Magnetic moments of K2Co3PdO6 (C2/m)

The starting structure is that of KPd2O3 (R-3m), with the Pd on one of its sites replaced by Co.

VASP relaxed the atoms and the lattice in PBE+U, with PBE PAW potentials (O, K_sv, Co, Pd), a 520 eV cutoff, Gaussian smearing of 0.05 eV, U = 3.32 eV on Co d and 5×5×5 k-points along the computed cell's own vectors. r2SCAN was run once at that geometry, with no U, from the same starting spins. The spins are collinear and spin–orbit coupling is left out, so no moment has an orbital part. An atom's moment is the part within a sphere round it, so the atoms' moments needn't add up to the cell's. In a test, such moments on V to Ni lay typically 0.2 to 0.4 μB from measured ordered moments. In a test, a search of spin orders like the one below ended with antiparallel spins for three in four known antiferromagnets, and with parallel ones for seven in eight ferromagnets.

Computing times, on virtual CPUs of a shared Intel Xeon server
Method | k-points | Work | Runs | Total CPU time
PBE+U (VASP) | 5×5×5 | 1 cell of 12 atoms, relaxed | 20 | 36 h
r2SCAN (VASP) | 5×5×5 | 1 cell of 12 atoms, fixed geometry | 1 | 88 min
A total includes any relaxation, mostly from another method's geometry, and further runs for band edges, spin states, other properties or references, whose cells and meshes can differ.

The relaxed crystal lies within 0.1 Å of the higher symmetry R-3m. In a test of crystals so near a higher symmetry, about one in twenty had stopped over 1 meV per atom short of its minimum. The PBE+U formation energy is against the pure elements, each relaxed by the same method but with no U on Co. It includes the fitted corrections of Wang et al. (2021) that the Materials Project uses: −0.687 eV for each O and −1.638 eV for each Co. In a test on known compounds, such values lay typically 0.05 eV per atom from measured enthalpies, and over 0.18 in one case of ten. It doesn't show whether the crystal is stable against other compounds.

The crystal is monoclinic, C2/m (No. 12), with a = 10.572 Å, b = 6.090 Å, c = 7.111 Å, β = 119.6°. These and the sites are of the conventional cell, and the computed one has 12 atoms.

Element | Site | Position | Spin moment in PBE+U (μB) | Spin moment in r2SCAN (μB)
O | 8j | 0.1372, 0.2559, 0.1551 | 0.00 | 0.00
O | 4i | 0.1163, 0, 0.8410 | 0.13 | 0.17
K | 4i | 0.1683, 0, 0.5053 | 0.00 | 0.00
Co | 4e | 1/4, 1/4, 0 | 2.65 | 2.58
Co | 2b | 0, 1/2, 0 | −2.62 | −2.51
Pd | 2a | 0, 0, 0 | 0.00 | −0.01

Property | Method and value
Net spin moment of the 12-atom cell | PBE+U gives 3.00 μB, r2SCAN gives 3.00 μB
Formation energy | PBE+U gives −1.306 eV/atom
Volume | PBE+U gives 16.59 Å³ per atom

In PBE+U the state given has antiparallel spins that don't cancel, and a gap at the computed k-points. Its spins started with sizes of 4 μB on Co. The crystal was first relaxed from a start with parallel spins, and two other patterns of signs were then tried at that geometry. The lower lay 26 meV per atom of Co below the first state, so it was relaxed in its turn and is the one given. The first had parallel spins, with a net moment of 9.00 μB for this cell. An order that wasn't tried may lie lower. The same was done from low starting moments on Co, which ended 64 meV per atom higher, with up to 1.0 μB on Co. The relaxation kept the symmetry of the atoms and their starting spins. Any distortions of under 0.02 Å were then averaged out. The crystal started in the space group R-3m and ended in C2/m. That change may belong to this one state at 0 K, and need not be seen in a sample.